Relaxed structures: Mg2ZnCdSe4

Biaxial strain was applied to Mg2ZnCdSe4 in the (010) plane. Positive strain is tensile. Indices refer to the conventional cell of the ordered crystal (Cm). The atoms and the rest of the lattice relaxed, so that the only stress is the imposed one.

Mg2ZnCdSe4 (Cm), relaxed in SOGGA (VASP):
{"group": "Cm", "cell": {"a": 13.829, "b": 4.154, "c": 7.2, "beta": 100.04}, "sites": [["Cd", "2a", 0.2524, 0.5, 0.2535], ["Mg", "2a", 0.0004, 0, 0.9997], ["Mg", "2a", 0.2481, 0, 0.746], ["Se", "2a", 0.0596, 0.5, 0.1979], ["Se", "2a", 0.0597, 0, 0.6766], ["Se", "2a", 0.3127, 0.5, 0.93], ["Se", "2a", 0.3246, 0, 0.4489], ["Zn", "2a", 0.0035, 0.5, 0.5027]]}

Mg2ZnCdSe4 (Cm), relaxed in LDA (CP2K):
{"group": "Cm", "cell": {"a": 13.796, "b": 4.145, "c": 7.17, "beta": 100.1}, "sites": [["Cd", "2a", 0.2526, 0.5, 0.2538], ["Mg", "2a", 0.0004, 0, 0.0005], ["Mg", "2a", 0.2477, 0, 0.7447], ["Se", "2a", 0.0592, 0, 0.6761], ["Se", "2a", 0.0601, 0.5, 0.1996], ["Se", "2a", 0.3125, 0.5, 0.9297], ["Se", "2a", 0.3251, 0, 0.4475], ["Zn", "2a", 0.0035, 0.5, 0.5034]]}

Mg2ZnCdSe4 (Cm), +1% biaxial strain in the (010) plane, relaxed in r2SCAN (our DFT code):
{"group": "Cm", "cell": {"a": 14.058, "b": 4.148, "c": 7.321, "beta": 100.02}, "sites": [["Cd", "2a", 0.2517, 0.5, 0.2515], ["Mg", "2a", 0.2485, 0, 0.7453], ["Mg", "2a", 0.4995, 0.5, 0.9985], ["Se", "2a", 0.0591, 0.5, 0.1973], ["Se", "2a", 0.0612, 0, 0.6797], ["Se", "2a", 0.3133, 0.5, 0.9304], ["Se", "2a", 0.3247, 0, 0.4509], ["Zn", "2a", 0.0031, 0.5, 0.5018]]}

Mg2ZnCdSe4 (Cm), +1% biaxial strain in the (010) plane, relaxed in PBEsol (our DFT code):
{"group": "Cm", "cell": {"a": 13.996, "b": 4.127, "c": 7.289, "beta": 100.03}, "sites": [["Cd", "2a", 0.2519, 0.5, 0.2519], ["Mg", "2a", 0.248, 0, 0.7444], ["Mg", "2a", 0.4999, 0.5, 0.999], ["Se", "2a", 0.0602, 0, 0.6781], ["Se", "2a", 0.0603, 0.5, 0.1993], ["Se", "2a", 0.3131, 0.5, 0.9317], ["Se", "2a", 0.3249, 0, 0.4494], ["Zn", "2a", 0.0029, 0.5, 0.5014]]}

Mg2ZnCdSe4 (Cm), +1% biaxial strain in the (010) plane, relaxed in SOGGA (VASP):
{"group": "Cm", "cell": {"a": 13.967, "b": 4.115, "c": 7.272, "beta": 100.03}, "sites": [["Cd", "2a", 0.2518, 0.5, 0.2519], ["Mg", "2a", 0.2479, 0, 0.7442], ["Mg", "2a", 0.4999, 0.5, 0.9987], ["Se", "2a", 0.0601, 0, 0.6779], ["Se", "2a", 0.0601, 0.5, 0.1995], ["Se", "2a", 0.3131, 0.5, 0.9317], ["Se", "2a", 0.3251, 0, 0.4498], ["Zn", "2a", 0.003, 0.5, 0.5016]]}

Mg2ZnCdSe4 (Cm), +1% biaxial strain in the (010) plane, relaxed in LDA (CP2K):
{"group": "Cm", "cell": {"a": 13.934, "b": 4.108, "c": 7.242, "beta": 100.1}, "sites": [["Cd", "2a", 0.2519, 0.5, 0.2517], ["Mg", "2a", 0, 0, 0.0001], ["Mg", "2a", 0.2476, 0, 0.7424], ["Se", "2a", 0.0597, 0, 0.6778], ["Se", "2a", 0.0606, 0.5, 0.2017], ["Se", "2a", 0.3129, 0.5, 0.931], ["Se", "2a", 0.3255, 0, 0.4477], ["Zn", "2a", 0.003, 0.5, 0.5029]]}

Mg2ZnCdSe4 (Cm), +2% biaxial strain in the (010) plane, relaxed in r2SCAN (our DFT code):
{"group": "Cm", "cell": {"a": 14.197, "b": 4.115, "c": 7.394, "beta": 100.02}, "sites": [["Cd", "2a", 0.2488, 0, 0.7501], ["Mg", "2a", 0.0009, 0, 0.002], ["Mg", "2a", 0.2516, 0.5, 0.2563], ["Se", "2a", 0.175, 0.5, 0.5485], ["Se", "2a", 0.1864, 0, 0.0684], ["Se", "2a", 0.4384, 0.5, 0.3192], ["Se", "2a", 0.4404, 0, 0.8013], ["Zn", "2a", 0.4973, 0, 0.4989]]}

Mg2ZnCdSe4 (Cm), +2% biaxial strain in the (010) plane, relaxed in PBEsol (our DFT code):
{"group": "Cm", "cell": {"a": 14.135, "b": 4.092, "c": 7.361, "beta": 100.03}, "sites": [["Cd", "2a", 0.2486, 0, 0.7496], ["Mg", "2a", 0.0006, 0, 0.0017], ["Mg", "2a", 0.2522, 0.5, 0.2571], ["Se", "2a", 0.1747, 0.5, 0.5499], ["Se", "2a", 0.1866, 0, 0.0669], ["Se", "2a", 0.4393, 0, 0.7992], ["Se", "2a", 0.4394, 0.5, 0.3208], ["Zn", "2a", 0.4975, 0, 0.4994]]}

Mg2ZnCdSe4 (Cm), +2% biaxial strain in the (010) plane, relaxed in SOGGA (VASP):
{"group": "Cm", "cell": {"a": 14.105, "b": 4.079, "c": 7.344, "beta": 100.03}, "sites": [["Cd", "2a", 0.2487, 0, 0.7496], ["Mg", "2a", 0.0006, 0, 0.0021], ["Mg", "2a", 0.2523, 0.5, 0.2574], ["Se", "2a", 0.1744, 0.5, 0.5495], ["Se", "2a", 0.1866, 0, 0.0668], ["Se", "2a", 0.4394, 0, 0.799], ["Se", "2a", 0.4395, 0.5, 0.3209], ["Zn", "2a", 0.4974, 0, 0.4994]]}

Mg2ZnCdSe4 (Cm), +2% biaxial strain in the (010) plane, relaxed in LDA (CP2K):
{"group": "Cm", "cell": {"a": 14.071, "b": 4.074, "c": 7.313, "beta": 100.1}, "sites": [["Cd", "2a", 0.2513, 0.5, 0.2498], ["Mg", "2a", 0.2476, 0, 0.7401], ["Mg", "2a", 0.4998, 0.5, 0], ["Se", "2a", 0.06, 0, 0.6792], ["Se", "2a", 0.061, 0.5, 0.2038], ["Se", "2a", 0.3132, 0.5, 0.9321], ["Se", "2a", 0.3259, 0, 0.4478], ["Zn", "2a", 0.0024, 0.5, 0.5026]]}

Mg2ZnCdSe4 (Cm), +3% biaxial strain in the (010) plane, relaxed in r2SCAN (our DFT code):
{"group": "Cm", "cell": {"a": 14.336, "b": 4.084, "c": 7.466, "beta": 100.02}, "sites": [["Cd", "2a", 0.2491, 0, 0.7514], ["Mg", "2a", 0.0013, 0, 0.0024], ["Mg", "2a", 0.2517, 0.5, 0.2575], ["Se", "2a", 0.1747, 0.5, 0.548], ["Se", "2a", 0.1861, 0, 0.0673], ["Se", "2a", 0.4382, 0.5, 0.3184], ["Se", "2a", 0.44, 0, 0.8001], ["Zn", "2a", 0.4977, 0, 0.4994]]}

Mg2ZnCdSe4 (Cm), +3% biaxial strain in the (010) plane, relaxed in PBEsol (our DFT code):
{"group": "Cm", "cell": {"a": 14.274, "b": 4.06, "c": 7.433, "beta": 100.03}, "sites": [["Cd", "2a", 0.249, 0, 0.7509], ["Mg", "2a", 0.001, 0, 0.0022], ["Mg", "2a", 0.2523, 0.5, 0.2584], ["Se", "2a", 0.1744, 0.5, 0.5494], ["Se", "2a", 0.1864, 0, 0.0656], ["Se", "2a", 0.4389, 0, 0.798], ["Se", "2a", 0.4391, 0.5, 0.3199], ["Zn", "2a", 0.4978, 0, 0.5002]]}

Mg2ZnCdSe4 (Cm), +3% biaxial strain in the (010) plane, relaxed in SOGGA (VASP):
{"group": "Cm", "cell": {"a": 14.244, "b": 4.046, "c": 7.416, "beta": 100.03}, "sites": [["Cd", "2a", 0.2492, 0, 0.751], ["Mg", "2a", 0.0011, 0, 0.0027], ["Mg", "2a", 0.2524, 0.5, 0.2588], ["Se", "2a", 0.1741, 0.5, 0.5489], ["Se", "2a", 0.1863, 0, 0.0654], ["Se", "2a", 0.4389, 0, 0.7978], ["Se", "2a", 0.4391, 0.5, 0.32], ["Zn", "2a", 0.4977, 0, 0.5003]]}

Mg2ZnCdSe4 (Cm), +3% biaxial strain in the (010) plane, relaxed in LDA (CP2K):
{"group": "Cm", "cell": {"a": 14.209, "b": 4.044, "c": 7.385, "beta": 100.1}, "sites": [["Cd", "2a", 0.2509, 0.5, 0.2483], ["Mg", "2a", 0.2474, 0, 0.7398], ["Mg", "2a", 0.4998, 0.5, 0.9997], ["Se", "2a", 0.0602, 0, 0.6795], ["Se", "2a", 0.0615, 0.5, 0.2048], ["Se", "2a", 0.3136, 0.5, 0.9334], ["Se", "2a", 0.3259, 0, 0.4485], ["Zn", "2a", 0.0018, 0.5, 0.5012]]}

Mg2ZnCdSe4 (Cm), +3% biaxial strain in the (010) plane, other dimensions held, relaxed in r2SCAN (our DFT code):
{"group": "Cm", "cell": {"a": 14.336, "b": 4.183, "c": 7.466, "beta": 100.02}, "sites": [["Cd", "2a", 0.2519, 0.5, 0.251], ["Mg", "2a", 0.2487, 0, 0.7446], ["Mg", "2a", 0.4991, 0.5, 0.9988], ["Se", "2a", 0.0597, 0.5, 0.1982], ["Se", "2a", 0.0612, 0, 0.6797], ["Se", "2a", 0.3133, 0.5, 0.9314], ["Se", "2a", 0.3246, 0, 0.4505], ["Zn", "2a", 0.0026, 0.5, 0.501]]}

Mg2ZnCdSe4 (Cm), +3% biaxial strain in the (010) plane, other dimensions held, relaxed in PBEsol (our DFT code):
{"group": "Cm", "cell": {"a": 14.274, "b": 4.164, "c": 7.433, "beta": 100.03}, "sites": [["Cd", "2a", 0.2521, 0.5, 0.2515], ["Mg", "2a", 0.2482, 0, 0.7438], ["Mg", "2a", 0.4995, 0.5, 0.9993], ["Se", "2a", 0.0602, 0, 0.678], ["Se", "2a", 0.0609, 0.5, 0.2003], ["Se", "2a", 0.313, 0.5, 0.933], ["Se", "2a", 0.3249, 0, 0.449], ["Zn", "2a", 0.0025, 0.5, 0.5004]]}

Mg2ZnCdSe4 (Cm), +3% biaxial strain in the (010) plane, other dimensions held, relaxed in SOGGA (VASP):
{"group": "Cm", "cell": {"a": 14.244, "b": 4.154, "c": 7.416, "beta": 100.03}, "sites": [["Cd", "2a", 0.2519, 0.5, 0.2518], ["Mg", "2a", 0.2481, 0, 0.7437], ["Mg", "2a", 0.4995, 0.5, 0.9989], ["Se", "2a", 0.0601, 0, 0.6777], ["Se", "2a", 0.0608, 0.5, 0.2004], ["Se", "2a", 0.313, 0.5, 0.9331], ["Se", "2a", 0.3251, 0, 0.4494], ["Zn", "2a", 0.0025, 0.5, 0.5003]]}

Mg2ZnCdSe4 (Cm), +3% biaxial strain in the (010) plane, other dimensions held, relaxed in LDA (CP2K):
{"group": "Cm", "cell": {"a": 14.209, "b": 4.145, "c": 7.385, "beta": 100.1}, "sites": [["Cd", "2a", 0.2521, 0.5, 0.252], ["Mg", "2a", 0.0002, 0, 0.9995], ["Mg", "2a", 0.2477, 0, 0.7436], ["Se", "2a", 0.0595, 0, 0.6763], ["Se", "2a", 0.0612, 0.5, 0.202], ["Se", "2a", 0.313, 0.5, 0.9332], ["Se", "2a", 0.3253, 0, 0.4481], ["Zn", "2a", 0.0021, 0.5, 0.5006]]}
